Relaxed structures: Li3BrI2

In Li3BrI2, a fraction x of the I atoms was replaced by Cl. Every composition used one cell of 12 atoms with 4 of these sites, and the atoms and the lattice relaxed.

Li3BrI2 (Imm2), relaxed in r2SCAN:
{"group": "Imm2", "cell": {"a": 4.413, "b": 13.244, "c": 6.185}, "sites": [["Br", "2b", 0, 0.5, 0.2807], ["I", "4d", 0, 0.1643, 0.2768], ["Li", "2a", 0, 0, 0.9976], ["Li", "4d", 0, 0.3435, 0.044]]}

Li6Br2I3Cl (P1), relaxed in PBEsol:
12
Lattice="-4.2681 0.0029 -5.9752 -4.2587 -0.0012 5.9685 2.1328 6.3845 2.9854" pbc="T T T"
I -4.268 2.09 -1.688
Li -4.257 4.405 -0.286
Br -2.123 0.072 1.303
I -2.111 4.206 1.328
I -6.414 4.314 1.344
Li -6.175 1.996 2.867
Li -2.354 1.987 2.905
Li -2.129 6.361 2.983
Cl -4.268 2.097 4.308
Br -4.269 6.379 4.305
Li -4.258 4.15 5.543
Li -4.255 0.258 5.855

Li3BrICl (Cc), relaxed in r2SCAN:
{"group": "Cc", "cell": {"a": 7.261, "b": 12.513, "c": 7.225, "beta": 109.58}, "sites": [["Br", "4a", 0.3894, 0.2574, 0.8599], ["Cl", "4a", 0.3899, 0.4202, 0.3609], ["I", "4a", 0.3908, 0.0872, 0.3637], ["Li", "4a", 0.2353, 0.0966, 0.9631], ["Li", "4a", 0.2587, 0.2717, 0.4856], ["Li", "4a", 0.2957, 0.4254, 0.0069]]}

Li3BrICl (Cc), relaxed in PBEsol:
{"group": "Cc", "cell": {"a": 7.192, "b": 12.42, "c": 7.15, "beta": 109.34}, "sites": [["Br", "4a", 0.1106, 0.2576, 0.1404], ["Cl", "4a", 0.1103, 0.4202, 0.6393], ["I", "4a", 0.1087, 0.087, 0.6357], ["Li", "4a", 0.204, 0.4256, 0.9928], ["Li", "4a", 0.2416, 0.2718, 0.5148], ["Li", "4a", 0.2649, 0.0967, 0.0369]]}

Li6Br2ICl3 (P1), relaxed in PBEsol:
12
Lattice="-4.0538 0.0011 -5.6922 -4.0411 -0.0017 5.6831 2.0274 6.0703 2.8446" pbc="T T T"
Li -2.015 1.86 -2.801
Cl -4.051 1.976 -1.595
Li -3.85 3.956 -0.282
Li -0.208 3.957 -0.236
Br -2.04 0.077 1.271
I -6.074 4.025 1.268
Cl -2.034 4.026 1.25
Li -2.022 6.047 2.549
Li -2.023 2.145 2.763
Cl -4.038 2.06 4.087
Br -4.021 6.043 4.097
Li -4.027 0.246 5.551

Li3BrCl2 (Imm2), relaxed in r2SCAN:
{"group": "Imm2", "cell": {"a": 3.962, "b": 11.888, "c": 5.573}, "sites": [["Br", "2b", 0, 0.5, 0.7234], ["Cl", "4d", 0, 0.1688, 0.721], ["Li", "2a", 0, 0, 0.9474], ["Li", "4d", 0, 0.3255, 0.9837]]}

Li3BrCl2 (Imm2), relaxed in PBEsol:
{"group": "Imm2", "cell": {"a": 3.939, "b": 11.821, "c": 5.544}, "sites": [["Br", "2a", 0, 0, 0.2762], ["Cl", "4d", 0, 0.3313, 0.2792], ["Li", "2b", 0, 0.5, 0.053], ["Li", "4d", 0, 0.1746, 0.0162]]}
